Relaxed structures: MgLa4Zn3

In MgLa4Zn3, one La atom in 16 (next to 6 La, 2 Mg and 6 Zn) was replaced by Ca, Sr or Hf. All runs used one cell of 32 atoms, in which the atoms and the lattice relaxed.

MgLa4Zn3 (Pmmm), relaxed in r2SCAN:
{"group": "Pmmm", "cell": {"a": 3.815, "b": 5.376, "c": 10.744}, "sites": [["La", "1a", 0, 0, 0], ["La", "1c", 0, 0, 0.5], ["La", "2r", 0, 0.5, 0.2619], ["Mg", "1f", 0.5, 0.5, 0], ["Zn", "1h", 0.5, 0.5, 0.5], ["Zn", "2s", 0.5, 0, 0.2422]]}

MgLa4Zn3 (Pmmm), relaxed in PBEsol:
{"group": "Pmmm", "cell": {"a": 3.754, "b": 5.284, "c": 10.55}, "sites": [["La", "1a", 0, 0, 0], ["La", "1c", 0, 0, 0.5], ["La", "2r", 0, 0.5, 0.2618], ["Mg", "1f", 0.5, 0.5, 0], ["Zn", "1h", 0.5, 0.5, 0.5], ["Zn", "2s", 0.5, 0, 0.2435]]}

MgLa4Zn3 (Pmmm), relaxed in HSE06:
{"group": "Pmmm", "cell": {"a": 3.828, "b": 5.406, "c": 10.819}, "sites": [["La", "1a", 0, 0, 0], ["La", "1c", 0, 0, 0.5], ["La", "2r", 0, 0.5, 0.2604], ["Mg", "1f", 0.5, 0.5, 0], ["Zn", "1h", 0.5, 0.5, 0.5], ["Zn", "2s", 0.5, 0, 0.2433]]}

Ca substituting for La (next to 6 La, 2 Mg and 6 Zn) in MgLa4Zn3 (Pmmm), 1 in 16, relaxed in r2SCAN:
{"group": "Fmm2", "cell": {"a": 10.737, "b": 15.208, "c": 21.491}, "sites": [["Ca", "4a", 0, 0, 0.8779], ["La", "4a", 0, 0, 0.1186], ["La", "4a", 0, 0, 0.3789], ["La", "4a", 0, 0, 0.6154], ["La", "8b", 0.25, 0.25, 0.0048], ["La", "8b", 0.25, 0.25, 0.2501], ["La", "8c", 0, 0.2477, 0.8793], ["La", "8c", 0, 0.2485, 0.1152], ["La", "8d", 0.2458, 0, 0.999], ["La", "8d", 0.2494, 0, 0.2553], ["Mg", "8c", 0, 0.1239, 0.7456], ["Mg", "8c", 0, 0.1259, 0.2468], ["Zn", "8c", 0, 0.1232, 0.9966], ["Zn", "8c", 0, 0.1245, 0.4966], ["Zn", "16e", 0.2488, 0.1226, 0.6326], ["Zn", "16e", 0.2496, 0.1268, 0.375]]}

Ca substituting for La (next to 6 La, 2 Mg and 6 Zn) in MgLa4Zn3 (Pmmm), 1 in 16, relaxed in PBEsol:
{"group": "Fmm2", "cell": {"a": 10.566, "b": 14.993, "c": 21.092}, "sites": [["Ca", "4a", 0, 0, 0.879], ["La", "4a", 0, 0, 0.119], ["La", "4a", 0, 0, 0.38], ["La", "4a", 0, 0, 0.6171], ["La", "8b", 0.25, 0.25, 0.0028], ["La", "8b", 0.25, 0.25, 0.2497], ["La", "8c", 0, 0.2482, 0.8802], ["La", "8c", 0, 0.249, 0.117], ["La", "8d", 0.2473, 0, 0.9992], ["La", "8d", 0.2498, 0, 0.253], ["Mg", "8c", 0, 0.1243, 0.748], ["Mg", "8c", 0, 0.1255, 0.2488], ["Zn", "8c", 0, 0.1231, 0.998], ["Zn", "8c", 0, 0.1247, 0.4982], ["Zn", "16e", 0.2491, 0.1231, 0.6303], ["Zn", "16e", 0.2496, 0.1262, 0.3735]]}

Ca substituting for La (next to 6 La, 2 Mg and 6 Zn) in MgLa4Zn3 (Pmmm), 1 in 16, relaxed in HSE06:
{"group": "Fmm2", "cell": {"a": 10.815, "b": 15.296, "c": 21.626}, "sites": [["Ca", "4a", 0, 0, 0.8783], ["La", "4a", 0, 0, 0.1219], ["La", "4a", 0, 0, 0.3806], ["La", "4a", 0, 0, 0.6176], ["La", "8b", 0.25, 0.25, 0.0031], ["La", "8b", 0.25, 0.25, 0.2476], ["La", "8c", 0, 0.247, 0.8802], ["La", "8c", 0, 0.2482, 0.1183], ["La", "8d", 0.2464, 0, 0.9979], ["La", "8d", 0.2496, 0, 0.7529], ["Mg", "8c", 0, 0.1248, 0.7481], ["Mg", "8c", 0, 0.1256, 0.2507], ["Zn", "8c", 0, 0.1235, 0.0001], ["Zn", "8c", 0, 0.1247, 0.499], ["Zn", "16e", 0.247, 0.1273, 0.3722], ["Zn", "16e", 0.2487, 0.1228, 0.6292]]}

Sr substituting for La (next to 6 La, 2 Mg and 6 Zn) in MgLa4Zn3 (Pmmm), 1 in 16, relaxed in r2SCAN:
{"group": "Fmm2", "cell": {"a": 10.777, "b": 15.28, "c": 21.537}, "sites": [["La", "4a", 0, 0, 0.1206], ["La", "4a", 0, 0, 0.3811], ["La", "4a", 0, 0, 0.6164], ["La", "8b", 0.25, 0.25, 0.0023], ["La", "8b", 0.25, 0.25, 0.2486], ["La", "8c", 0, 0.2464, 0.8807], ["La", "8c", 0, 0.2486, 0.1178], ["La", "8d", 0.2488, 0, 0.9994], ["La", "8d", 0.2493, 0, 0.2521], ["Mg", "8c", 0, 0.1256, 0.7456], ["Mg", "8c", 0, 0.126, 0.2508], ["Sr", "4a", 0, 0, 0.8791], ["Zn", "8c", 0, 0.1252, 0.002], ["Zn", "8c", 0, 0.1256, 0.4984], ["Zn", "16e", 0.2426, 0.1292, 0.3719], ["Zn", "16e", 0.2484, 0.1229, 0.63]]}

Sr substituting for La (next to 6 La, 2 Mg and 6 Zn) in MgLa4Zn3 (Pmmm), 1 in 16, relaxed in PBEsol:
{"group": "Fmm2", "cell": {"a": 10.593, "b": 15.043, "c": 21.146}, "sites": [["La", "4a", 0, 0, 0.1201], ["La", "4a", 0, 0, 0.381], ["La", "4a", 0, 0, 0.6174], ["La", "8b", 0.25, 0.25, 0.0017], ["La", "8b", 0.25, 0.25, 0.2488], ["La", "8c", 0, 0.247, 0.8808], ["La", "8c", 0, 0.2493, 0.1184], ["La", "8d", 0.2494, 0, 0.9996], ["La", "8d", 0.2495, 0, 0.2514], ["Mg", "8c", 0, 0.1255, 0.7467], ["Mg", "8c", 0, 0.1257, 0.2507], ["Sr", "4a", 0, 0, 0.8796], ["Zn", "8c", 0, 0.1254, 0.0019], ["Zn", "8c", 0, 0.1256, 0.4989], ["Zn", "16e", 0.2435, 0.1285, 0.3721], ["Zn", "16e", 0.249, 0.1232, 0.629]]}

Sr substituting for La (next to 6 La, 2 Mg and 6 Zn) in MgLa4Zn3 (Pmmm), 1 in 16, relaxed in HSE06:
{"group": "Fmm2", "cell": {"a": 10.843, "b": 15.341, "c": 21.691}, "sites": [["La", "4a", 0, 0, 0.1219], ["La", "4a", 0, 0, 0.3809], ["La", "4a", 0, 0, 0.6179], ["La", "8b", 0.25, 0.25, 0.0019], ["La", "8b", 0.25, 0.25, 0.2477], ["La", "8c", 0, 0.2469, 0.8803], ["La", "8c", 0, 0.249, 0.1193], ["La", "8d", 0.2488, 0, 0.9992], ["La", "8d", 0.2497, 0, 0.2512], ["Mg", "8c", 0, 0.1258, 0.2516], ["Mg", "8c", 0, 0.126, 0.7465], ["Sr", "4a", 0, 0, 0.879], ["Zn", "8c", 0, 0.1254, 0.4992], ["Zn", "8c", 0, 0.1262, 0.0033], ["Zn", "16e", 0.2417, 0.1291, 0.3714], ["Zn", "16e", 0.2489, 0.1231, 0.6285]]}

Hf substituting for La (next to 6 La, 2 Mg and 6 Zn) in MgLa4Zn3 (Pmmm), 1 in 16, relaxed in r2SCAN:
{"group": "Fmm2", "cell": {"a": 10.653, "b": 15.032, "c": 21.366}, "sites": [["Hf", "4a", 0, 0, 0.8752], ["La", "4a", 0, 0, 0.1131], ["La", "4a", 0, 0, 0.3763], ["La", "4a", 0, 0, 0.6195], ["La", "8b", 0.25, 0.25, 0.0004], ["La", "8b", 0.25, 0.25, 0.2585], ["La", "8c", 0, 0.242, 0.3794], ["La", "8c", 0, 0.2498, 0.1135], ["La", "8d", 0.2469, 0, 0.2521], ["La", "8d", 0.2488, 0, 0.0048], ["Mg", "8c", 0, 0.1212, 0.7543], ["Mg", "8c", 0, 0.1272, 0.2409], ["Zn", "8c", 0, 0.1127, 0.9817], ["Zn", "8c", 0, 0.1197, 0.4981], ["Zn", "16e", 0.2193, 0.1095, 0.8774], ["Zn", "16e", 0.2481, 0.1313, 0.1347]]}

Hf substituting for La (next to 6 La, 2 Mg and 6 Zn) in MgLa4Zn3 (Pmmm), 1 in 16, relaxed in PBEsol:
{"group": "Fmm2", "cell": {"a": 10.469, "b": 14.813, "c": 21.001}, "sites": [["Hf", "4a", 0, 0, 0.8755], ["La", "4a", 0, 0, 0.1131], ["La", "4a", 0, 0, 0.3766], ["La", "4a", 0, 0, 0.6191], ["La", "8b", 0.25, 0.25, 0.0006], ["La", "8b", 0.25, 0.25, 0.258], ["La", "8c", 0, 0.2424, 0.3789], ["La", "8c", 0, 0.2496, 0.1137], ["La", "8d", 0.2484, 0, 0.005], ["La", "8d", 0.2485, 0, 0.2526], ["Mg", "8c", 0, 0.1222, 0.7529], ["Mg", "8c", 0, 0.1261, 0.2414], ["Zn", "8c", 0, 0.1148, 0.9832], ["Zn", "8c", 0, 0.1201, 0.4977], ["Zn", "16e", 0.2231, 0.1113, 0.8779], ["Zn", "16e", 0.2491, 0.13, 0.134]]}

Hf substituting for La (next to 6 La, 2 Mg and 6 Zn) in MgLa4Zn3 (Pmmm), 1 in 16, relaxed in HSE06:
{"group": "Fmm2", "cell": {"a": 10.729, "b": 15.163, "c": 21.47}, "sites": [["Hf", "4a", 0, 0, 0.8778], ["La", "4a", 0, 0, 0.1174], ["La", "4a", 0, 0, 0.3784], ["La", "4a", 0, 0, 0.6205], ["La", "8b", 0.25, 0.25, 0.0008], ["La", "8b", 0.25, 0.25, 0.2533], ["La", "8c", 0, 0.2451, 0.3799], ["La", "8c", 0, 0.2483, 0.1166], ["La", "8d", 0.249, 0, 0.0011], ["La", "8d", 0.2495, 0, 0.2518], ["Mg", "8c", 0, 0.1207, 0.7565], ["Mg", "8c", 0, 0.1253, 0.2452], ["Zn", "8c", 0, 0.1142, 0.986], ["Zn", "8c", 0, 0.122, 0.5], ["Zn", "16e", 0.2228, 0.112, 0.875], ["Zn", "16e", 0.2493, 0.1275, 0.131]]}
